Computed properties of Sc7InN8 (R-3m)

The starting structure is that of ScN (Fm-3m), with 1/8 of the Sc replaced by In in one ordered arrangement.

How was it computed?
We optimised the atoms and lattice with plane-wave PBE in VASP, keeping the symmetry. For comparison we relaxed it with the machine-learned potential PET-OMat-S.

Computing times, on virtual CPUs of a shared server
Method | k-points | One run
PBE (VASP) | 9×9×9 | 5 min on 6 CPUs
PET-OMat-S | n/a | under 1 s on 1 CPU
One run is the wall time to compute the 16-atom cell from scratch, at fixed geometry with those k-points, plus any analysis of its bands, orbitals and charges, which differs between methods.

What does the calculation predict?
Property | PBE | PET-OMat-S
Band gap (eV) | 0.23 | n/a
Formation energy (eV/atom) | −1.624 | −1.681
Volume per atom (Å³) | 11.72 | 11.72
Bulk modulus (GPa) | n/a | 192

What is known of its stability?
At 0 K, PET-OMat-S finds no imaginary vibration in a supercell of 64 atoms.

Where are the atoms?
data_Sc7InN8
_symmetry_space_group_name_H-M 'R-3m'
_symmetry_Int_Tables_number 166
_cell_length_a 3.217
_cell_length_b 3.217
_cell_length_c 62.761
_cell_angle_alpha 90
_cell_angle_beta 90
_cell_angle_gamma 120
loop_
_atom_site_label
_atom_site_fract_x
_atom_site_fract_y
_atom_site_fract_z
N1 0 0 0.3111
N2 0 0 0.063
N3 0 0 0.4378
N4 0 0 0.1874
Sc1 0 0 0.3756
Sc2 0 0 0.2496
Sc3 0 0 0.1252
Sc4 0 0 0.5
In1 0 0 0

Sc has 6 N at 2.24 to 2.27 Å; In has 6 N at 2.32 Å.